Relaxed structures: Mg6CdZnO8

The amount of N in Mg6CdZnO8 was varied, by putting it in place of one O atom (site 3 of 4) in cells of 32 and 16 atoms. In each cell the atoms and the lattice relaxed.

Mg6CdZnO8 (C2/m), relaxed in r2SCAN:
{"group": "C2/m", "cell": {"a": 19.963, "b": 3.021, "c": 5.246, "beta": 95.16}, "sites": [["Cd", "2a", 0, 0, 0], ["Mg", "4i", 0.1284, 0.5, 0.8738], ["Mg", "4i", 0.1287, 0, 0.3772], ["Mg", "4i", 0.2497, 0.5, 0.2494], ["O", "4i", 0.0672, 0, 0.6754], ["O", "4i", 0.0718, 0.5, 0.2007], ["O", "4i", 0.1888, 0, 0.0603], ["O", "4i", 0.1898, 0.5, 0.5652], ["Zn", "2d", 0, 0.5, 0.5]]}

N substituting for O (site 3 of 4) in Mg6CdZnO8 (C2/m), 6.25% N, spin-polarized, relaxed in r2SCAN:
32
Lattice="-0.0002 -6.0411 -0.0002 0.4446 3.0204 -5.2373 10.0164 -1.51 0.0456" pbc="T T T"
O 4.205 -3.023 -4.882
O 4.201 0.002 -4.883
Mg 7.841 -3.02 -4.557
Mg 7.829 -0.001 -4.55
N 1.669 -1.51 -4.172
O 1.79 1.511 -4.149
Mg 5.347 -4.531 -3.904
Mg 5.342 -1.51 -3.903
O 8.941 -4.556 -3.533
O 8.941 -1.486 -3.532
Mg 2.891 -3.029 -3.203
Mg 2.892 0.009 -3.203
O 6.468 -3.021 -2.935
O 6.451 0 -2.937
Zn 0.247 -1.51 -2.674
Zn 10.226 0.001 -2.574
O 4.008 -4.53 -2.243
O 4.009 -1.511 -2.237
Mg 7.606 -4.533 -1.963
Mg 7.606 -1.508 -1.964
O 1.514 -3.03 -1.665
O 1.516 0.011 -1.664
Mg 5.137 -6.042 -1.273
Mg 5.136 -3.02 -1.273
O 8.651 -6.041 -1.051
O 8.699 -3.021 -1.055
Mg 2.626 -4.531 -0.634
Mg 2.628 -1.51 -0.629
O 6.26 -4.528 -0.295
O 6.263 -1.513 -0.294
Cd 10.002 -4.523 0.022
Cd 10.002 -1.518 0.022

N substituting for O (site 3 of 4) in Mg6CdZnO8 (C2/m), 6.25% N, spin-polarized, relaxed in PBEsol:
32
Lattice="0.0003 -6.0606 0 0.4577 3.0303 -5.2314 10.015 -1.5156 0.0198" pbc="T T T"
O 4.223 -3.034 -4.899
O 4.217 0.003 -4.901
Mg 7.859 -3.03 -4.561
Mg 7.847 -0.001 -4.553
N 1.667 -1.516 -4.157
O 1.799 1.515 -4.164
Mg 5.352 -1.514 -3.914
Mg 5.356 1.514 -3.916
O 8.945 -4.573 -3.536
O 8.946 -1.488 -3.535
Mg 2.885 -3.042 -3.234
Mg 2.885 0.012 -3.234
O 6.48 -3.03 -2.941
O 6.457 -0.001 -2.945
Zn 0.252 -1.515 -2.668
Zn 10.226 0 -2.598
O 4.009 -4.544 -2.259
O 4.002 -1.517 -2.26
Mg 7.613 -4.548 -1.968
Mg 7.613 -1.513 -1.968
O 1.504 -3.043 -1.677
O 1.507 0.012 -1.676
Mg 5.137 -6.061 -1.291
Mg 5.136 -3.031 -1.289
O 8.661 -6.061 -1.056
O 8.73 -3.031 -1.055
Mg 2.63 -4.546 -0.642
Mg 2.622 -1.516 -0.65
O 6.268 -4.541 -0.309
O 6.268 -1.52 -0.31
Cd 10.014 -7.572 0.016
Cd 0 -3.034 -0.004

N substituting for O (site 3 of 4) in Mg6CdZnO8 (C2/m), 6.25% N, spin-polarized, relaxed in HSE06:
32
Lattice="0.0003 -6.037 0 0.4426 3.0184 -5.2395 10.0104 -1.5097 0.0485" pbc="T T T"
O 4.201 -3.021 -4.88
O 4.197 0.001 -4.882
Mg 7.832 -3.018 -4.559
Mg 7.822 -0.001 -4.551
N 1.673 -1.51 -4.173
O 1.783 1.509 -4.155
Mg 5.344 -4.528 -3.904
Mg 5.336 -1.509 -3.903
O 8.938 -4.55 -3.536
O 8.938 -1.487 -3.536
Mg 2.893 -3.03 -3.195
Mg 2.893 0.012 -3.195
O 6.463 -3.019 -2.936
O 6.446 0 -2.938
Zn 0.24 -1.51 -2.667
Zn 10.221 0 -2.574
O 4.006 -4.527 -2.24
O 4.007 -1.511 -2.234
Mg 7.602 -4.531 -1.965
Mg 7.601 -1.507 -1.966
O 1.512 -3.03 -1.664
O 1.513 0.011 -1.663
Mg 5.135 -6.038 -1.271
Mg 5.135 -3.017 -1.27
O 8.649 -6.037 -1.052
O 8.692 -3.019 -1.055
Mg 2.625 -4.528 -0.634
Mg 2.626 -1.51 -0.626
O 6.256 -4.525 -0.293
O 6.259 -1.512 -0.292
Cd 9.991 -4.522 0.02
Cd 9.99 -1.517 0.02

N substituting for O (site 3 of 4) in Mg6CdZnO8 (C2/m), 12.5% N, spin-polarized, relaxed in r2SCAN:
16
Lattice="0 3.0208 0 -0.4986 0 5.2419 10.0554 1.5104 -0.0545" pbc="T T T"
O 3.783 3.021 0.299
Mg 7.413 3.021 0.661
N 1.224 1.51 1.028
Mg 4.913 1.51 1.284
O 8.49 1.51 1.685
Mg 2.454 3.021 1.974
O 6.012 3.021 2.27
Zn -0.214 1.51 2.525
O 3.549 1.51 2.935
Mg 7.154 1.51 3.239
O 1.058 3.021 3.515
Mg 4.678 3.021 3.922
O 8.203 3.021 4.192
Mg 2.155 1.51 4.546
O 5.786 1.51 4.905
Cd 9.548 1.51 5.14

N substituting for O (site 3 of 4) in Mg6CdZnO8 (C2/m), 12.5% N, spin-polarized, relaxed in PBEsol:
16
Lattice="0 3.0135 0 -0.5371 0 5.2636 10.0753 1.5067 -0.1267" pbc="T T T"
O 3.784 3.013 0.267
Mg 7.427 3.013 0.647
N 1.215 1.507 0.955
Mg 4.911 1.507 1.257
O 8.514 1.507 1.686
Mg 2.444 3.013 1.941
O 6.009 3.013 2.254
Zn -0.183 1.507 2.473
O 3.531 1.507 2.913
Mg 7.142 1.507 3.227
O 1.031 3.013 3.482
Mg 4.657 3.013 3.913
O 8.15 3.013 4.226
Mg 2.119 1.507 4.528
O 5.754 1.507 4.905
Cd 9.533 1.507 5.053
